Computed properties of HfZrAg2Sn4 (P4mm)

This crystal was modelled from HfZrCu2Sn4 (P4mm) by replacing Cu by Ag.

How was it computed?
r2SCAN: meta-GGA DFT (VASP), gave the structure
PBEsol: plane-wave DFT (GPAW), relaxed for itself
PET-OMat-S: machine-learned potential, relaxed for itself

Computing times, on virtual CPUs of a shared Intel Xeon server
Method | k-points | One run
r2SCAN (VASP) | 10×10×5 | not given
r2SCAN (GPAW) | 10×10×5 | 3.2 min on 8 CPUs
PBEsol (GPAW) | 10×10×5 | 2.4 min on 4 CPUs
MVS (VASP) | 10×10×5 | not given
TPSS (VASP) | 10×10×5 | not given
PET-OMat-S | n/a | under 1 s on 1 CPU
One run is the wall time to compute the 8-atom cell from scratch, at fixed geometry with those k-points, plus any analysis of its bands, orbitals and charges, which differs between methods.

The density of states is a broadened average over interpolated bands, and can be 20% or more from the value at the Fermi level itself. The k-mesh alone can make changes of about 3% in the density of states, so its trend here is hardly resolved.

Where are the atoms?
The crystal is tetragonal, P4mm (No. 99), with a = 4.172 Å, c = 9.841 Å. Its sites are Ag 2c (0, 1/2, 0.245); Zr 1b (1/2, 1/2, 0.514); Sn 1a (0, 0, 0.444), 1b (1/2, 1/2, 0.047), 2c (0, 1/2, 0.749); Hf 1a (0, 0, 0.982).

What does the calculation predict?
Property | r2SCAN | PBEsol | PET-OMat-S
Formation energy (eV/atom) | −0.234 | −0.329 | −0.249
Volume per atom (Å³) | 21.41 | 20.74 | 21.78
Bulk modulus (GPa) | n/a | n/a | 85
Density of states within 0.4 eV of E_F (states/eV per atom) | 0.41 | 0.42 | n/a

It has no band gap in r2SCAN, and the states at the Fermi level are mainly Sn p, Zr d and Hf d.

What is known of its stability?
At 0 K, PET-OMat-S finds no imaginary vibration in a supercell of 32 atoms.